Relaxed structures: C15H10O2

Hydrostatic pressure was applied to C15H10O2. The atoms and the lattice relaxed at each pressure.

C15H10O2 (P-1), at 1.5 GPa, relaxed in HSE06+D3 (VASP):
{"group": "P-1", "cell": {"a": 3.657, "b": 9.133, "c": 14.451, "alpha": 77.85, "beta": 82.91, "gamma": 89.11}, "sites": [["C", "2i", 0.002, 0.0113, 0.8534], ["C", "2i", 0.0178, 0.5738, 0.2134], ["C", "2i", 0.0617, 0.2764, 0.7787], ["C", "2i", 0.0685, 0.8406, 0.1419], ["C", "2i", 0.2053, 0.5427, 0.1327], ["C", "2i", 0.2089, 0.9724, 0.7753], ["C", "2i", 0.2486, 0.2369, 0.6967], ["C", "2i", 0.2683, 0.8032, 0.0597], ["C", "2i", 0.2968, 0.8209, 0.7743], ["C", "2i", 0.3327, 0.6583, 0.0544], ["C", "2i", 0.3335, 0.0871, 0.694], ["C", "2i", 0.3523, 0.3554, 0.611], ["C", "2i", 0.3683, 0.1034, 0.3816], ["C", "2i", 0.4477, 0.9569, 0.3836], ["C", "2i", 0.4984, 0.2166, 0.3021], ["H", "2i", 0.0731, 0.5166, 0.7276], ["H", "2i", 0.1019, 0.077, 0.087], ["H", "2i", 0.1981, 0.7362, 0.8365], ["H", "2i", 0.1988, 0.1337, 0.4413], ["H", "2i", 0.2627, 0.4272, 0.1297], ["H", "2i", 0.3378, 0.8729, 0.4445], ["H", "2i", 0.3449, 0.4115, 0.4753], ["H", "2i", 0.3671, 0.8933, 0.001], ["H", "2i", 0.4318, 0.3322, 0.3024], ["H", "2i", 0.4877, 0.6316, 0.9916], ["O", "2i", 0.2493, 0.3298, 0.5322], ["O", "2i", 0.4802, 0.5294, 0.3866]]}

C15H10O2 (P-1), at 1.5 GPa, relaxed in rVV10 (our DFT code):
{"group": "P-1", "cell": {"a": 3.59, "b": 9.136, "c": 14.522, "alpha": 78.11, "beta": 83.39, "gamma": 89.08}, "sites": [["C", "2i", 0, 0.9919, 0.1462], ["C", "2i", 0.0219, 0.5742, 0.2127], ["C", "2i", 0.0602, 0.2752, 0.7794], ["C", "2i", 0.0719, 0.8426, 0.1411], ["C", "2i", 0.2098, 0.9684, 0.7756], ["C", "2i", 0.2145, 0.5424, 0.1319], ["C", "2i", 0.2487, 0.2349, 0.697], ["C", "2i", 0.2739, 0.8043, 0.059], ["C", "2i", 0.2988, 0.8161, 0.7745], ["C", "2i", 0.3355, 0.0838, 0.6941], ["C", "2i", 0.341, 0.658, 0.0536], ["C", "2i", 0.3522, 0.3537, 0.6118], ["C", "2i", 0.365, 0.1091, 0.382], ["C", "2i", 0.4457, 0.9612, 0.3837], ["C", "2i", 0.4948, 0.2224, 0.3024], ["H", "2i", 0.0689, 0.5162, 0.7284], ["H", "2i", 0.1041, 0.0804, 0.0866], ["H", "2i", 0.1956, 0.1401, 0.442], ["H", "2i", 0.2, 0.7311, 0.8367], ["H", "2i", 0.2757, 0.4261, 0.1292], ["H", "2i", 0.3365, 0.877, 0.4447], ["H", "2i", 0.3421, 0.4099, 0.4759], ["H", "2i", 0.3722, 0.8946, 0.0002], ["H", "2i", 0.4276, 0.3387, 0.303], ["H", "2i", 0.4985, 0.6308, 0.9908], ["O", "2i", 0.2448, 0.3266, 0.5322], ["O", "2i", 0.4792, 0.5293, 0.3855]]}

C15H10O2 (P-1), at 1.5 GPa, relaxed in r2SCAN+D3(BJ) (our DFT code):
{"group": "P-1", "cell": {"a": 3.584, "b": 9.111, "c": 14.407, "alpha": 77.86, "beta": 84.0, "gamma": 88.99}, "sites": [["C", "2i", 0.0009, 0.9896, 0.147], ["C", "2i", 0.02, 0.5729, 0.2139], ["C", "2i", 0.0606, 0.2768, 0.7785], ["C", "2i", 0.0711, 0.8407, 0.1422], ["C", "2i", 0.2074, 0.9711, 0.7751], ["C", "2i", 0.2103, 0.5414, 0.1333], ["C", "2i", 0.2468, 0.2369, 0.6964], ["C", "2i", 0.2717, 0.8029, 0.0604], ["C", "2i", 0.2969, 0.8191, 0.7745], ["C", "2i", 0.3314, 0.0863, 0.6937], ["C", "2i", 0.3369, 0.6569, 0.0552], ["C", "2i", 0.3498, 0.3556, 0.611], ["C", "2i", 0.3692, 0.1058, 0.3815], ["C", "2i", 0.4501, 0.9583, 0.3836], ["C", "2i", 0.497, 0.219, 0.3019], ["H", "2i", 0.0708, 0.5174, 0.7273], ["H", "2i", 0.1052, 0.078, 0.0876], ["H", "2i", 0.1995, 0.1365, 0.441], ["H", "2i", 0.1997, 0.7343, 0.8367], ["H", "2i", 0.2705, 0.4255, 0.1308], ["H", "2i", 0.341, 0.8742, 0.4444], ["H", "2i", 0.3422, 0.4118, 0.4754], ["H", "2i", 0.37, 0.8932, 0.0019], ["H", "2i", 0.4283, 0.3349, 0.302], ["H", "2i", 0.4929, 0.6297, 0.9927], ["O", "2i", 0.2437, 0.3293, 0.5316], ["O", "2i", 0.4814, 0.5288, 0.3861]]}

C15H10O2 (P-1), at 3 GPa, relaxed in HSE06+D3 (VASP):
{"group": "P-1", "cell": {"a": 3.54, "b": 9.014, "c": 14.157, "alpha": 78.34, "beta": 85.06, "gamma": 88.94}, "sites": [["C", "2i", 0.0011, 0.0104, 0.8525], ["C", "2i", 0.0055, 0.4303, 0.7913], ["C", "2i", 0.0643, 0.8397, 0.141], ["C", "2i", 0.0709, 0.2786, 0.7808], ["C", "2i", 0.1696, 0.5385, 0.1257], ["C", "2i", 0.214, 0.9713, 0.7743], ["C", "2i", 0.2505, 0.2386, 0.6971], ["C", "2i", 0.2582, 0.8018, 0.0573], ["C", "2i", 0.3032, 0.6553, 0.0486], ["C", "2i", 0.3104, 0.8185, 0.7732], ["C", "2i", 0.336, 0.0872, 0.6933], ["C", "2i", 0.3489, 0.3577, 0.6112], ["C", "2i", 0.3574, 0.1049, 0.3834], ["C", "2i", 0.4438, 0.957, 0.385], ["C", "2i", 0.4807, 0.2191, 0.3035], ["H", "2i", 0.1009, 0.5215, 0.7332], ["H", "2i", 0.1079, 0.0789, 0.089], ["H", "2i", 0.1849, 0.1356, 0.4432], ["H", "2i", 0.2115, 0.4216, 0.1198], ["H", "2i", 0.2173, 0.733, 0.8357], ["H", "2i", 0.3362, 0.872, 0.4458], ["H", "2i", 0.3364, 0.4128, 0.473], ["H", "2i", 0.365, 0.8928, 0.9999], ["H", "2i", 0.4054, 0.3356, 0.3036], ["H", "2i", 0.4466, 0.6279, 0.984], ["O", "2i", 0.2362, 0.3319, 0.5306], ["O", "2i", 0.4785, 0.526, 0.385]]}

C15H10O2 (P-1), at 3 GPa, relaxed in rVV10 (our DFT code):
{"group": "P-1", "cell": {"a": 3.498, "b": 9.031, "c": 14.214, "alpha": 78.51, "beta": 85.81, "gamma": 88.84}, "sites": [["C", "2i", 0.0029, 0.9918, 0.1475], ["C", "2i", 0.0043, 0.4302, 0.7925], ["C", "2i", 0.0678, 0.8411, 0.1404], ["C", "2i", 0.0683, 0.2781, 0.7814], ["C", "2i", 0.1692, 0.5382, 0.124], ["C", "2i", 0.2119, 0.9686, 0.7744], ["C", "2i", 0.2466, 0.2377, 0.6973], ["C", "2i", 0.2617, 0.8028, 0.0568], ["C", "2i", 0.3028, 0.6551, 0.0473], ["C", "2i", 0.3117, 0.8153, 0.7732], ["C", "2i", 0.3332, 0.0852, 0.6931], ["C", "2i", 0.343, 0.3572, 0.6119], ["C", "2i", 0.3571, 0.1084, 0.3837], ["C", "2i", 0.4467, 0.9594, 0.3852], ["C", "2i", 0.4779, 0.2228, 0.3039], ["H", "2i", 0.1001, 0.5218, 0.7346], ["H", "2i", 0.1118, 0.0815, 0.0892], ["H", "2i", 0.1829, 0.1392, 0.4434], ["H", "2i", 0.2086, 0.4206, 0.1176], ["H", "2i", 0.2206, 0.7295, 0.8357], ["H", "2i", 0.3321, 0.412, 0.4732], ["H", "2i", 0.3398, 0.874, 0.4459], ["H", "2i", 0.3698, 0.894, 0.9997], ["H", "2i", 0.3999, 0.3397, 0.3039], ["H", "2i", 0.4436, 0.6276, 0.9823], ["O", "2i", 0.2254, 0.3306, 0.5301], ["O", "2i", 0.482, 0.5256, 0.3838]]}

C15H10O2 (P-1), at 3 GPa, relaxed in r2SCAN+D3(BJ) (our DFT code):
{"group": "P-1", "cell": {"a": 3.485, "b": 8.991, "c": 14.111, "alpha": 78.42, "beta": 86.13, "gamma": 88.87}, "sites": [["C", "2i", 0.0019, 0.9897, 0.1481], ["C", "2i", 0.0051, 0.4317, 0.7912], ["C", "2i", 0.0661, 0.8392, 0.1413], ["C", "2i", 0.0699, 0.2797, 0.7806], ["C", "2i", 0.1696, 0.5366, 0.1257], ["C", "2i", 0.2117, 0.9707, 0.774], ["C", "2i", 0.2472, 0.2393, 0.6967], ["C", "2i", 0.2607, 0.8009, 0.058], ["C", "2i", 0.3028, 0.6535, 0.0489], ["C", "2i", 0.3112, 0.8176, 0.7731], ["C", "2i", 0.3332, 0.0872, 0.6928], ["C", "2i", 0.3439, 0.3586, 0.611], ["C", "2i", 0.3582, 0.1061, 0.3835], ["C", "2i", 0.4478, 0.9573, 0.3853], ["C", "2i", 0.4789, 0.2205, 0.3037], ["H", "2i", 0.1009, 0.523, 0.7333], ["H", "2i", 0.1111, 0.0791, 0.09], ["H", "2i", 0.1839, 0.1366, 0.443], ["H", "2i", 0.2113, 0.4193, 0.1198], ["H", "2i", 0.2206, 0.7319, 0.8355], ["H", "2i", 0.3331, 0.4135, 0.4729], ["H", "2i", 0.3404, 0.8719, 0.4457], ["H", "2i", 0.3683, 0.8921, 0.0011], ["H", "2i", 0.4005, 0.3371, 0.3035], ["H", "2i", 0.4455, 0.6257, 0.9844], ["O", "2i", 0.2272, 0.3324, 0.5296], ["O", "2i", 0.481, 0.5252, 0.3846]]}

C15H10O2 (P-1), at 4.5 GPa, relaxed in HSE06+D3 (VASP):
{"group": "P-1", "cell": {"a": 3.454, "b": 8.928, "c": 13.999, "alpha": 78.42, "beta": 86.08, "gamma": 88.83}, "sites": [["C", "2i", 0.0021, 0.9918, 0.1474], ["C", "2i", 0.0102, 0.4315, 0.7934], ["C", "2i", 0.0661, 0.8407, 0.14], ["C", "2i", 0.0708, 0.2787, 0.7819], ["C", "2i", 0.1619, 0.5374, 0.1227], ["C", "2i", 0.214, 0.9691, 0.7742], ["C", "2i", 0.2475, 0.2386, 0.6973], ["C", "2i", 0.2607, 0.8026, 0.0558], ["C", "2i", 0.2988, 0.6551, 0.0459], ["C", "2i", 0.3156, 0.8153, 0.7729], ["C", "2i", 0.3352, 0.0862, 0.693], ["C", "2i", 0.3429, 0.3586, 0.611], ["C", "2i", 0.3519, 0.1067, 0.3845], ["C", "2i", 0.4431, 0.9577, 0.3859], ["C", "2i", 0.4727, 0.2221, 0.3043], ["H", "2i", 0.1087, 0.5235, 0.7355], ["H", "2i", 0.1126, 0.0822, 0.0891], ["H", "2i", 0.1762, 0.1371, 0.4445], ["H", "2i", 0.1978, 0.4195, 0.1157], ["H", "2i", 0.225, 0.7287, 0.8356], ["H", "2i", 0.3321, 0.4136, 0.4713], ["H", "2i", 0.3358, 0.8716, 0.4467], ["H", "2i", 0.3711, 0.8944, 0.9988], ["H", "2i", 0.3931, 0.3394, 0.3043], ["H", "2i", 0.4405, 0.6276, 0.9805], ["O", "2i", 0.2256, 0.3328, 0.5293], ["O", "2i", 0.481, 0.5241, 0.3844]]}

C15H10O2 (P-1), at 4.5 GPa, relaxed in rVV10 (our DFT code):
{"group": "P-1", "cell": {"a": 3.428, "b": 8.954, "c": 14.061, "alpha": 78.64, "beta": 86.6, "gamma": 88.85}, "sites": [["C", "2i", 0.0046, 0.9943, 0.1473], ["C", "2i", 0.0114, 0.4308, 0.7944], ["C", "2i", 0.0683, 0.8425, 0.1394], ["C", "2i", 0.0704, 0.2777, 0.7826], ["C", "2i", 0.1592, 0.5375, 0.1211], ["C", "2i", 0.2145, 0.9662, 0.7743], ["C", "2i", 0.2466, 0.2372, 0.6975], ["C", "2i", 0.2618, 0.8038, 0.0551], ["C", "2i", 0.2963, 0.6553, 0.0445], ["C", "2i", 0.3183, 0.8121, 0.7729], ["C", "2i", 0.3346, 0.0838, 0.6927], ["C", "2i", 0.3401, 0.3575, 0.6118], ["C", "2i", 0.3508, 0.1104, 0.385], ["C", "2i", 0.4438, 0.9604, 0.3862], ["C", "2i", 0.4686, 0.2257, 0.3047], ["H", "2i", 0.1101, 0.5228, 0.7365], ["H", "2i", 0.1164, 0.0848, 0.0893], ["H", "2i", 0.1741, 0.1411, 0.4449], ["H", "2i", 0.1937, 0.4193, 0.1138], ["H", "2i", 0.229, 0.7254, 0.8357], ["H", "2i", 0.3261, 0.413, 0.4718], ["H", "2i", 0.3383, 0.8738, 0.447], ["H", "2i", 0.3737, 0.8956, 0.9983], ["H", "2i", 0.3864, 0.3432, 0.3048], ["H", "2i", 0.435, 0.6274, 0.9788], ["O", "2i", 0.2156, 0.3315, 0.5291], ["O", "2i", 0.4791, 0.525, 0.3834]]}

C15H10O2 (P-1), at 4.5 GPa, relaxed in r2SCAN+D3(BJ) (our DFT code):
{"group": "P-1", "cell": {"a": 3.416, "b": 8.908, "c": 13.95, "alpha": 78.52, "beta": 87.11, "gamma": 88.73}, "sites": [["C", "2i", 0.0051, 0.9921, 0.148], ["C", "2i", 0.0115, 0.4329, 0.7936], ["C", "2i", 0.0679, 0.8403, 0.1403], ["C", "2i", 0.0701, 0.2798, 0.7818], ["C", "2i", 0.1588, 0.5356, 0.1222], ["C", "2i", 0.2125, 0.9684, 0.7739], ["C", "2i", 0.244, 0.2395, 0.6969], ["C", "2i", 0.2612, 0.8018, 0.0562], ["C", "2i", 0.296, 0.6534, 0.0458], ["C", "2i", 0.317, 0.8144, 0.7727], ["C", "2i", 0.3316, 0.0861, 0.6924], ["C", "2i", 0.3376, 0.3594, 0.6109], ["C", "2i", 0.3532, 0.1077, 0.3847], ["C", "2i", 0.4472, 0.9579, 0.3862], ["C", "2i", 0.4711, 0.2231, 0.3046], ["H", "2i", 0.111, 0.5248, 0.7359], ["H", "2i", 0.1165, 0.0825, 0.0902], ["H", "2i", 0.1754, 0.1379, 0.4442], ["H", "2i", 0.1934, 0.4175, 0.115], ["H", "2i", 0.2286, 0.7278, 0.8354], ["H", "2i", 0.3271, 0.4141, 0.4712], ["H", "2i", 0.3405, 0.8713, 0.4466], ["H", "2i", 0.3732, 0.8936, 0.9997], ["H", "2i", 0.388, 0.3405, 0.3044], ["H", "2i", 0.4357, 0.6254, 0.9805], ["O", "2i", 0.215, 0.3336, 0.5284], ["O", "2i", 0.484, 0.5235, 0.384]]}
